Relaxed structures: LuNiIn2

Biaxial strain was applied to LuNiIn2 in the (001) plane. Positive strain is tensile. The atoms and the rest of the lattice relaxed, so that the only stress is the imposed one.

LuNiIn2 (Cmcm), -1.2% biaxial strain in the (001) plane, relaxed in r2SCAN (VASP):
{"group": "Cmcm", "cell": {"a": 4.191, "b": 10.13, "c": 7.438}, "sites": [["In", "8f", 0, 0.3572, 0.0499], ["Lu", "4c", 0, 0.0678, 0.25], ["Ni", "4c", 0, 0.217, 0.75]]}

LuNiIn2 (Cmcm), -1.2% biaxial strain in the (001) plane, relaxed in PBEsol (VASP):
{"group": "Cmcm", "cell": {"a": 4.152, "b": 10.033, "c": 7.403}, "sites": [["In", "8f", 0, 0.3577, 0.5499], ["Lu", "4c", 0, 0.0675, 0.75], ["Ni", "4c", 0, 0.2177, 0.25]]}

LuNiIn2 (Cmcm), +1.2% biaxial strain in the (001) plane, relaxed in r2SCAN (VASP):
{"group": "Cmcm", "cell": {"a": 4.292, "b": 10.376, "c": 7.229}, "sites": [["In", "8f", 0, 0.3571, 0.0482], ["Lu", "4c", 0, 0.0672, 0.25], ["Ni", "4c", 0, 0.2114, 0.75]]}

LuNiIn2 (Cmcm), +1.2% biaxial strain in the (001) plane, relaxed in PBEsol (VASP):
{"group": "Cmcm", "cell": {"a": 4.253, "b": 10.277, "c": 7.186}, "sites": [["In", "8f", 0, 0.3578, 0.548], ["Lu", "4c", 0, 0.0676, 0.75], ["Ni", "4c", 0, 0.2115, 0.25]]}

LuNiIn2 (Cmcm), +2.4% biaxial strain in the (001) plane, relaxed in r2SCAN (VASP):
{"group": "Cmcm", "cell": {"a": 4.343, "b": 10.499, "c": 7.128}, "sites": [["In", "8f", 0, 0.3569, 0.547], ["Lu", "4c", 0, 0.0667, 0.75], ["Ni", "4c", 0, 0.2081, 0.25]]}

LuNiIn2 (Cmcm), +2.4% biaxial strain in the (001) plane, relaxed in PBEsol (VASP):
{"group": "Cmcm", "cell": {"a": 4.304, "b": 10.399, "c": 7.085}, "sites": [["In", "8f", 0, 0.3576, 0.0467], ["Lu", "4c", 0, 0.0671, 0.25], ["Ni", "4c", 0, 0.2081, 0.75]]}

LuNiIn2 (Cmcm), +2.4% biaxial strain in the (001) plane, other dimensions held, relaxed in r2SCAN (VASP):
{"group": "Cmcm", "cell": {"a": 4.343, "b": 10.499, "c": 7.329}, "sites": [["In", "8f", 0, 0.3561, 0.5484], ["Lu", "4c", 0, 0.0665, 0.75], ["Ni", "4c", 0, 0.2118, 0.25]]}

LuNiIn2 (Cmcm), +2.4% biaxial strain in the (001) plane, other dimensions held, relaxed in PBEsol (VASP):
{"group": "Cmcm", "cell": {"a": 4.304, "b": 10.399, "c": 7.291}, "sites": [["In", "8f", 0, 0.3568, 0.0482], ["Lu", "4c", 0, 0.067, 0.25], ["Ni", "4c", 0, 0.212, 0.75]]}
